Relaxed structures: Ag3P11

Biaxial strain was applied to Ag3P11 in the (001) plane. Positive strain is tensile. The atoms and the rest of the lattice relaxed, so that the only stress is the imposed one.

Ag3P11 (Cm), relaxed in r2SCAN (VASP):
{"group": "Cm", "cell": {"a": 13.025, "b": 7.574, "c": 6.625, "beta": 118.92}, "sites": [["Ag", "2a", 0.0001, 0, 0.0044], ["Ag", "2a", 0.0884, 0.5, 0.8014], ["Ag", "2a", 0.2917, 0, 0.0311], ["P", "2a", 0.0829, 0, 0.7278], ["P", "2a", 0.3101, 0.5, 0.0441], ["P", "2a", 0.4914, 0, 0.0527], ["P", "4b", 0.0206, 0.244, 0.5306], ["P", "4b", 0.0799, 0.2715, 0.2661], ["P", "4b", 0.2622, 0.3507, 0.5012], ["P", "4b", 0.333, 0.2778, 0.2716]]}

Ag3P11 (Cm), -1.5% biaxial strain in the (001) plane, relaxed in r2SCAN (VASP):
{"group": "Cm", "cell": {"a": 12.829, "b": 7.46, "c": 6.665, "beta": 118.18}, "sites": [["Ag", "2a", 0.0002, 0, 0.9988], ["Ag", "2a", 0.2104, 0.5, 0.9731], ["Ag", "2a", 0.411, 0, 0.1978], ["P", "2a", 0.0072, 0.5, 0.9454], ["P", "2a", 0.1895, 0, 0.953], ["P", "2a", 0.4181, 0.5, 0.2759], ["P", "4b", 0.1671, 0.2244, 0.7269], ["P", "4b", 0.2375, 0.1512, 0.4968], ["P", "4b", 0.4192, 0.2304, 0.7326], ["P", "4b", 0.48, 0.254, 0.4716]]}

Ag3P11 (Cm), -1.5% biaxial strain in the (001) plane, relaxed in PBEsol (VASP):
{"group": "Cm", "cell": {"a": 12.726, "b": 7.415, "c": 6.56, "beta": 118.24}, "sites": [["Ag", "2a", 0.0026, 0, 0.0005], ["Ag", "2a", 0.2089, 0.5, 0.9702], ["Ag", "2a", 0.4095, 0, 0.1985], ["P", "2a", 0.0095, 0.5, 0.9532], ["P", "2a", 0.1895, 0, 0.9588], ["P", "2a", 0.4169, 0.5, 0.2695], ["P", "4b", 0.1681, 0.2264, 0.7283], ["P", "4b", 0.2366, 0.1519, 0.4894], ["P", "4b", 0.4197, 0.2328, 0.737], ["P", "4b", 0.4792, 0.2522, 0.4697]]}

Ag3P11 (Cm), -3% biaxial strain in the (001) plane, relaxed in r2SCAN (VASP):
{"group": "Cm", "cell": {"a": 12.634, "b": 7.347, "c": 6.708, "beta": 117.44}, "sites": [["Ag", "2a", 0.0009, 0, 0.0029], ["Ag", "2a", 0.2125, 0.5, 0.9785], ["Ag", "2a", 0.4105, 0, 0.1969], ["P", "2a", 0.0056, 0.5, 0.9428], ["P", "2a", 0.1891, 0, 0.9496], ["P", "2a", 0.4191, 0.5, 0.2795], ["P", "4b", 0.1673, 0.2268, 0.7252], ["P", "4b", 0.2371, 0.1531, 0.4947], ["P", "4b", 0.4182, 0.2326, 0.731], ["P", "4b", 0.4805, 0.2519, 0.4737]]}

Ag3P11 (Cm), -3% biaxial strain in the (001) plane, relaxed in PBEsol (VASP):
{"group": "Cm", "cell": {"a": 12.532, "b": 7.302, "c": 6.606, "beta": 117.51}, "sites": [["Ag", "2a", 0.0032, 0, 0.0046], ["Ag", "2a", 0.211, 0.5, 0.9753], ["Ag", "2a", 0.409, 0, 0.1979], ["P", "2a", 0.0078, 0.5, 0.9505], ["P", "2a", 0.1893, 0, 0.9551], ["P", "2a", 0.418, 0.5, 0.2738], ["P", "4b", 0.1685, 0.2288, 0.7266], ["P", "4b", 0.2361, 0.1538, 0.4868], ["P", "4b", 0.4185, 0.235, 0.7355], ["P", "4b", 0.4798, 0.2501, 0.4723]]}

Ag3P11 (Cm), -4.5% biaxial strain in the (001) plane, relaxed in r2SCAN (VASP):
{"group": "Cm", "cell": {"a": 12.438, "b": 7.233, "c": 6.757, "beta": 116.7}, "sites": [["Ag", "2a", 0.0901, 0.5, 0.8043], ["Ag", "2a", 0.2853, 0, 0.0151], ["Ag", "2a", 0.4982, 0.5, 0.9925], ["P", "2a", 0.0797, 0, 0.7166], ["P", "2a", 0.3112, 0.5, 0.0541], ["P", "2a", 0.4962, 0, 0.0602], ["P", "4b", 0.0189, 0.2504, 0.5243], ["P", "4b", 0.0829, 0.265, 0.2707], ["P", "4b", 0.2633, 0.3449, 0.5074], ["P", "4b", 0.3325, 0.2705, 0.2764]]}

Ag3P11 (Cm), -4.5% biaxial strain in the (001) plane, relaxed in PBEsol (VASP):
{"group": "Cm", "cell": {"a": 12.338, "b": 7.189, "c": 6.656, "beta": 116.77}, "sites": [["Ag", "2a", 0.0915, 0.5, 0.8028], ["Ag", "2a", 0.2868, 0, 0.0187], ["Ag", "2a", 0.4963, 0.5, 0.9912], ["P", "2a", 0.0808, 0, 0.7215], ["P", "2a", 0.3109, 0.5, 0.0489], ["P", "2a", 0.494, 0, 0.0525], ["P", "4b", 0.0196, 0.2523, 0.5253], ["P", "4b", 0.0828, 0.2626, 0.2662], ["P", "4b", 0.2644, 0.3442, 0.5157], ["P", "4b", 0.331, 0.2685, 0.2751]]}

Ag3P11 (Cm), -4.5% biaxial strain in the (001) plane, other dimensions held, relaxed in r2SCAN (VASP):
{"group": "Cm", "cell": {"a": 12.439, "b": 7.233, "c": 6.557, "beta": 117.82}, "sites": [["Ag", "2a", 0.0053, 0, 0.0099], ["Ag", "2a", 0.2107, 0.5, 0.9822], ["Ag", "2a", 0.4108, 0, 0.2002], ["P", "2a", 0.0063, 0.5, 0.9488], ["P", "2a", 0.1905, 0, 0.952], ["P", "2a", 0.4184, 0.5, 0.2778], ["P", "4b", 0.169, 0.229, 0.7244], ["P", "4b", 0.2347, 0.1553, 0.4834], ["P", "4b", 0.4172, 0.2348, 0.7324], ["P", "4b", 0.4801, 0.2511, 0.4741]]}

Ag3P11 (Cm), -4.5% biaxial strain in the (001) plane, other dimensions held, relaxed in PBEsol (VASP):
{"group": "Cm", "cell": {"a": 12.338, "b": 7.189, "c": 6.45, "beta": 117.87}, "sites": [["Ag", "2a", 0.009, 0, 0.0156], ["Ag", "2a", 0.2089, 0.5, 0.9791], ["Ag", "2a", 0.4092, 0, 0.2021], ["P", "2a", 0.0082, 0.5, 0.9568], ["P", "2a", 0.1906, 0, 0.9552], ["P", "2a", 0.4168, 0.5, 0.2736], ["P", "4b", 0.1706, 0.2311, 0.7241], ["P", "4b", 0.2335, 0.156, 0.4723], ["P", "4b", 0.4171, 0.2376, 0.738], ["P", "4b", 0.4794, 0.2497, 0.4742]]}
